Relaxed structures: Ba2TbNbO6

Films of Ba2TbNbO6 with (100) faces were cut to different thicknesses. Each has the bulk's composition, and bare surfaces. The in-plane lattice was held at the bulk's, and all atoms relaxed.

Ba2TbNbO6 (I4/m), spin-polarized, relaxed in PBEsol:
{"group": "I4/m", "cell": {"a": 5.926, "c": 8.484}, "sites": [["Ba", "4d", 0, 0.5, 0.25], ["Nb", "2b", 0, 0, 0.5], ["O", "4e", 0, 0, 0.2647], ["O", "8h", 0.1959, 0.7265, 0.5], ["Tb", "2a", 0, 0, 0]]}

Ba2TbNbO6 (I4/m), spin-polarized, relaxed in r2SCAN:
{"group": "I4/m", "cell": {"a": 5.976, "c": 8.521}, "sites": [["Ba", "4d", 0, 0.5, 0.25], ["Nb", "2b", 0, 0, 0.5], ["O", "4e", 0, 0, 0.2652], ["O", "8h", 0.2027, 0.734, 0.5], ["Tb", "2a", 0, 0, 0]]}

The (100) surface of Ba2TbNbO6 (I4/m), 5.9 Å film, spin-polarized, relaxed in r2SCAN:
20
Lattice="5.9771 0 0 0 8.5213 0 0 0 18.6468" pbc="T T F"
O 1.766 0 6.786
O 4.862 4.261 6.893
Ba 0.155 2.142 7.458
Ba 0.155 6.379 7.458
Nb 2.904 0 8.215
Tb 3.289 4.261 8.239
O 4.882 0 8.308
O 3.027 1.994 8.328
O 3.027 6.528 8.328
O 1.089 4.261 8.817
O 1.899 0 9.83
O 5.939 2.267 10.318
O 4.084 4.261 10.339
O 5.939 6.254 10.318
Tb 5.677 0 10.407
Nb 0.085 4.261 10.432
Ba 2.834 2.119 11.189
Ba 2.834 6.403 11.189
O 4.103 0 11.754
O 1.223 4.261 11.861

The (100) surface of Ba2TbNbO6 (I4/m), 8.9 Å film, spin-polarized, relaxed in PBEsol:
30
Lattice="5.9258 0 0 0 8.4835 0 0 0 21.6096" pbc="T T F"
O 5.059 4.242 6.788
O 1.512 0 6.889
Tb 3.241 4.242 7.716
Ba 0.097 2.147 7.822
Ba 0.097 6.336 7.822
O 3.117 1.974 7.953
O 3.117 6.51 7.953
Nb 2.892 0 8.101
O 4.828 0 8.793
O 1.282 4.242 9.252
O 4.361 4.242 9.58
O 1.956 0 9.714
Tb 0 0 10.805
O 0 2.239 10.805
Ba 2.963 2.321 10.805
Nb 0 4.242 10.805
O 0 6.245 10.805
Ba 2.963 6.162 10.805
O 3.97 0 11.896
O 1.565 4.242 12.03
O 4.644 4.242 12.357
O 1.098 0 12.816
Nb 3.034 0 13.509
O 2.809 1.974 13.656
O 2.809 6.51 13.656
Ba 5.829 2.147 13.787
Ba 5.829 6.336 13.787
Tb 2.685 4.242 13.894
O 4.414 0 14.721
O 0.866 4.242 14.822

The (100) surface of Ba2TbNbO6 (I4/m), 11.9 Å film, spin-polarized, relaxed in PBEsol:
40
Lattice="5.9258 0 0 0 8.4835 0 0 0 24.5725" pbc="T T F"
O 1.538 0 6.836
O 5.065 4.242 6.829
Ba 0.116 2.142 7.78
Tb 3.258 4.242 7.809
Ba 0.116 6.341 7.78
O 3.109 1.976 7.983
O 3.109 6.507 7.983
Nb 2.888 0 8.079
O 4.83 0 8.738
O 1.242 4.242 9.214
O 1.945 0 9.682
O 4.318 4.242 9.687
Tb 5.861 0 10.75
O 0.018 2.241 10.785
Nb 0.065 4.242 10.777
O 0.018 6.242 10.785
Ba 2.987 2.211 10.879
Ba 2.987 6.273 10.879
O 1.617 4.242 12.017
O 4.144 0 12.15
O 4.745 4.242 12.423
O 1.346 0 12.555
Ba 5.901 2.031 13.694
Ba 5.901 6.452 13.694
Nb 2.897 0 13.796
O 2.945 2 13.787
Tb 3.028 4.242 13.823
O 2.945 6.483 13.787
O 4.57 0 14.885
O 1.018 4.242 14.891
O 1.721 0 15.359
O 4.059 4.242 15.834
Nb 0.075 4.242 16.494
O 5.78 2.265 16.59
O 5.78 6.218 16.59
Tb 5.631 0 16.763
Ba 2.847 2.099 16.792
Ba 2.847 6.384 16.792
O 3.824 0 17.744
O 1.425 4.242 17.737

The (100) surface of Ba2TbNbO6 (I4/m), 11.9 Å film, spin-polarized, relaxed in r2SCAN:
40
Lattice="5.9771 0 0 0 8.5213 0 0 0 24.5725" pbc="T T F"
O 1.562 0 6.781
O 5.093 4.261 6.776
Ba 0.107 2.148 7.727
Ba 0.107 6.373 7.727
Tb 3.287 4.261 7.78
O 3.127 1.98 7.929
O 3.127 6.542 7.929
Nb 2.902 0 8.034
O 4.841 0 8.733
O 1.26 4.261 9.21
O 1.937 0 9.625
O 4.375 4.261 9.657
Tb 5.913 0 10.743
O 0.018 2.256 10.778
Nb 0.066 4.261 10.762
O 0.018 6.265 10.778
Ba 3.011 2.215 10.87
Ba 3.011 6.307 10.87
O 1.604 4.261 12.028
O 4.196 0 12.163
O 4.77 4.261 12.41
O 1.384 0 12.544
Ba 5.954 2.046 13.703
Ba 5.954 6.475 13.703
Nb 2.923 0 13.81
O 2.97 2.004 13.794
Tb 3.052 4.261 13.83
O 2.97 6.517 13.794
O 4.591 0 14.915
O 1.051 4.261 14.947
O 1.728 0 15.362
O 4.125 4.261 15.84
Nb 0.086 4.261 16.539
O 5.838 2.281 16.644
O 5.838 6.24 16.644
Tb 5.678 0 16.793
Ba 2.881 2.113 16.845
Ba 2.881 6.409 16.845
O 3.872 0 17.796
O 1.426 4.261 17.792
